Relaxed structures: Ti3WCN

Films of Ti3WCN with (010) faces were cut to different thicknesses. Each has the bulk's composition, and bare surfaces. Indices refer to the conventional cell of the ordered crystal (Imm2). On the tetragonal axes of the simpler crystal in which Ti and W aren't told apart, (010) is of the type {100}. The in-plane lattice was held at the bulk's, and all atoms relaxed.

The (010) surface of Ti3WCN (Imm2), 4.3 Å film, relaxed in PBE:
12
Lattice="8.7071 0 0 0 4.1441 0 0 0 15.1418" pbc="T T F"
N 6.571 0 6.341
C 4.317 2.072 6.301
Ti 8.57 0 6.633
Ti 2.266 2.072 6.618
Ti 6.395 2.072 6.551
W 4.532 0 6.7
W 0.179 2.072 8.442
Ti 6.619 0 8.523
Ti 4.216 2.072 8.509
Ti 2.042 0 8.591
C 8.671 0 8.841
N 2.218 2.072 8.801

The (010) surface of Ti3WCN (Imm2), 6.4 Å film, relaxed in PBE:
18
Lattice="8.7071 0 0 0 4.1441 0 0 0 17.2837" pbc="T T F"
N 6.56 0 6.426
C 4.34 2.072 6.418
Ti 8.555 0 6.623
Ti 2.298 2.072 6.619
Ti 6.4 2.072 6.572
W 4.531 0 6.909
Ti 2.076 0 8.642
Ti 6.587 0 8.642
C 8.68 0 8.642
W 0.098 2.072 8.642
N 2.189 2.072 8.642
Ti 4.249 2.072 8.642
W 4.531 0 10.375
Ti 8.555 0 10.66
Ti 2.298 2.072 10.665
Ti 6.4 2.072 10.712
N 6.56 0 10.857
C 4.34 2.072 10.865

The (010) surface of Ti3WCN (Imm2), 8.6 Å film, relaxed in PBE:
24
Lattice="8.7071 0 0 0 4.1441 0 0 0 19.4255" pbc="T T F"
N 6.574 0 6.418
C 4.341 2.072 6.369
Ti 8.569 0 6.62
Ti 2.285 2.072 6.586
Ti 6.408 2.072 6.6
W 4.544 0 6.709
Ti 2.079 0 8.61
W 0.118 2.072 8.599
N 2.203 2.072 8.635
Ti 4.24 2.072 8.648
Ti 6.565 0 8.678
C 8.671 0 8.677
Ti 2.211 2.072 10.747
C 4.318 2.072 10.748
W 4.472 0 10.827
N 6.556 0 10.791
Ti 8.593 0 10.777
Ti 6.432 2.072 10.816
W 0.19 2.072 12.717
Ti 2.054 0 12.825
Ti 6.638 0 12.839
Ti 4.215 2.072 12.806
N 2.22 2.072 13.008
C 8.694 0 13.057
